Crystal record: W2Mo2NbCrC6 (Cm)

W2Mo2NbCrC6 was built from WMoCrC3 (Amm2; itself made from MoC by substitution) by replacing 50% of the Cr by Nb in an ordered pattern.

Method
r2SCAN: meta-GGA DFT (our DFT code), gave the structure
HSE06: hybrid DFT (our DFT code), relaxed for itself
SevenNet-l3i5: machine-learned potential, relaxed for itself

Computing times, on virtual CPUs of a shared AMD EPYC server
Method | k-points | One run
r2SCAN (our DFT code) | 9×9×5 | 3.5 min on 1 CPU
LAK (VASP) | 9×9×5 | not given
MS-B86bl (VASP) | 9×9×5 | not given
HSE06 (our DFT code) | 9×9×5 | 2.4 min on 12 CPUs
SevenNet-l3i5 | n/a | under 1 s on 1 CPU
One run is the wall time to compute the 12-atom cell from scratch, at fixed geometry with those k-points, plus any analysis of its bands, orbitals and charges, which differs between methods.

The properties listed below are for a state with no moment on Cr. The formation energy's elemental references include diamond-cubic C. HSE06 tends to make a metal's bands too wide and its moments too large, so a GGA is often nearer to measurement. The density of states is a broadened average over interpolated bands, and can be 20% or more from the value at the Fermi level itself.

Structure
The crystal is monoclinic (Cm). Its primitive cell in extended XYZ format, in Å:
12
Lattice="2.8082 2.9097 0 -2.8082 2.9097 0 0 -1.4549 7.5355" pbc="T T T"
C 1.398 1.454 0.83
C -1.398 1.454 0.83
C 1.403 1.455 5.869
C -1.403 1.455 5.869
C 1.331 2.909 3.358
C -1.331 2.909 3.358
Nb 0 0.001 5.027
Cr 0 2.911 5.012
Mo 0 4.353 2.522
Mo 0 1.466 2.523
W 0 4.367 7.519
W 0 1.452 7.52

Properties
Formation energy (eV/atom): r2SCAN gives −0.145, HSE06 gives −0.042, SevenNet-l3i5 gives −0.095
Volume per atom (Å³): r2SCAN gives 10.26, HSE06 gives 10.07, SevenNet-l3i5 gives 10.31
Bulk modulus (GPa): r2SCAN gives 352, SevenNet-l3i5 gives 318
Density of states within 0.4 eV of E_F (states/eV per atom): r2SCAN gives 0.33, HSE06 gives 0.24
Shear modulus (GPa): r2SCAN gives 228, SevenNet-l3i5 gives 144
Debye temperature from elasticity (K): r2SCAN gives 708, SevenNet-l3i5 gives 569

It has no band gap in r2SCAN. It has none in HSE06 either.

Stability
At 0 K, PBEsol in our DFT code finds no imaginary vibration at the zone centre.